Relaxed structures: Cs2RbCrF6

In Cs2RbCrF6, every Rb atom was replaced by Na, K or Tl. Each began in the structure of Cs2RbCrF6, and the atoms and the lattice relaxed within its symmetry.

Cs2RbCrF6 (Fm-3m), spin-polarized, relaxed in LDA+U (our DFT code):
{"group": "Fm-3m", "cell": {"a": 8.928}, "sites": [["Cr", "4b", 0, 0, 0.5], ["Cs", "8c", 0.25, 0.25, 0.25], ["F", "24e", 0, 0, 0.2876], ["Rb", "4a", 0, 0, 0]]}

Cs2RbCrF6 (Fm-3m), spin-polarized, relaxed in MS-B86bl (VASP):
{"group": "Fm-3m", "cell": {"a": 9.453}, "sites": [["Cr", "4b", 0, 0, 0.5], ["Cs", "8c", 0.25, 0.25, 0.25], ["F", "24e", 0, 0, 0.2941], ["Rb", "4a", 0, 0, 0]]}

Cs2RbCrF6 (Fm-3m), spin-polarized, relaxed in HSEsol (our DFT code):
{"group": "Fm-3m", "cell": {"a": 9.091}, "sites": [["Cr", "4b", 0, 0, 0.5], ["Cs", "8c", 0.25, 0.25, 0.25], ["F", "24e", 0, 0, 0.2911], ["Rb", "4a", 0, 0, 0]]}

Cs2KCrF6 (Fm-3m), spin-polarized, relaxed in HSE06 (our DFT code):
{"group": "Fm-3m", "cell": {"a": 9.071}, "sites": [["Cr", "4b", 0, 0, 0.5], ["Cs", "8c", 0.25, 0.25, 0.25], ["F", "24e", 0, 0, 0.2882], ["K", "4a", 0, 0, 0]]}

Cs2KCrF6 (Fm-3m), spin-polarized, relaxed in LDA+U (our DFT code):
{"group": "Fm-3m", "cell": {"a": 8.749}, "sites": [["Cr", "4b", 0, 0, 0.5], ["Cs", "8c", 0.25, 0.25, 0.25], ["F", "24e", 0, 0, 0.2829], ["K", "4a", 0, 0, 0]]}

Cs2KCrF6 (Fm-3m), spin-polarized, relaxed in r2SCAN+rVV10 (our DFT code):
{"group": "Fm-3m", "cell": {"a": 8.917}, "sites": [["Cr", "4b", 0, 0, 0.5], ["Cs", "8c", 0.25, 0.25, 0.25], ["F", "24e", 0, 0, 0.2851], ["K", "4a", 0, 0, 0]]}

Cs2KCrF6 (Fm-3m), spin-polarized, relaxed in MS-B86bl (VASP):
{"group": "Fm-3m", "cell": {"a": 9.274}, "sites": [["Cr", "4b", 0, 0, 0.5], ["Cs", "8c", 0.25, 0.25, 0.25], ["F", "24e", 0, 0, 0.2899], ["K", "4a", 0, 0, 0]]}

Cs2KCrF6 (Fm-3m), spin-polarized, relaxed in HSEsol (our DFT code):
{"group": "Fm-3m", "cell": {"a": 8.916}, "sites": [["Cr", "4b", 0, 0, 0.5], ["Cs", "8c", 0.25, 0.25, 0.25], ["F", "24e", 0, 0, 0.2866], ["K", "4a", 0, 0, 0]]}

Cs2TlCrF6 (Fm-3m), spin-polarized, relaxed in HSE06 (our DFT code):
{"group": "Fm-3m", "cell": {"a": 9.264}, "sites": [["Cr", "4b", 0, 0, 0.5], ["Cs", "8c", 0.25, 0.25, 0.25], ["F", "24e", 0, 0, 0.2927], ["Tl", "4a", 0, 0, 0]]}

Cs2TlCrF6 (Fm-3m), spin-polarized, relaxed in PBEsol (GPAW):
{"group": "Fm-3m", "cell": {"a": 9.102}, "sites": [["Cr", "4b", 0, 0, 0.5], ["Cs", "8c", 0.25, 0.25, 0.25], ["F", "24e", 0, 0, 0.2892], ["Tl", "4a", 0, 0, 0]]}

Cs2TlCrF6 (Fm-3m), spin-polarized, relaxed in r2SCAN (our DFT code):
{"group": "Fm-3m", "cell": {"a": 9.168}, "sites": [["Cr", "4b", 0, 0, 0.5], ["Cs", "8c", 0.25, 0.25, 0.25], ["F", "24e", 0, 0, 0.2906], ["Tl", "4a", 0, 0, 0]]}

Cs2TlCrF6 (Fm-3m), spin-polarized, relaxed in LDA+U (our DFT code):
{"group": "Fm-3m", "cell": {"a": 8.932}, "sites": [["Cr", "4b", 0, 0, 0.5], ["Cs", "8c", 0.25, 0.25, 0.25], ["F", "24e", 0, 0, 0.2874], ["Tl", "4a", 0, 0, 0]]}

Cs2TlCrF6 (Fm-3m), spin-polarized, relaxed in r2SCAN+rVV10 (our DFT code):
{"group": "Fm-3m", "cell": {"a": 9.092}, "sites": [["Cr", "4b", 0, 0, 0.5], ["Cs", "8c", 0.25, 0.25, 0.25], ["F", "24e", 0, 0, 0.2895], ["Tl", "4a", 0, 0, 0]]}

Cs2TlCrF6 (Fm-3m), spin-polarized, relaxed in MS-B86bl (VASP):
{"group": "Fm-3m", "cell": {"a": 9.414}, "sites": [["Cr", "4b", 0, 0, 0.5], ["Cs", "8c", 0.25, 0.25, 0.25], ["F", "24e", 0, 0, 0.293], ["Tl", "4a", 0, 0, 0]]}

Cs2TlCrF6 (Fm-3m), spin-polarized, relaxed in HSEsol (our DFT code):
{"group": "Fm-3m", "cell": {"a": 9.099}, "sites": [["Cr", "4b", 0, 0, 0.5], ["Cs", "8c", 0.25, 0.25, 0.25], ["F", "24e", 0, 0, 0.2911], ["Tl", "4a", 0, 0, 0]]}
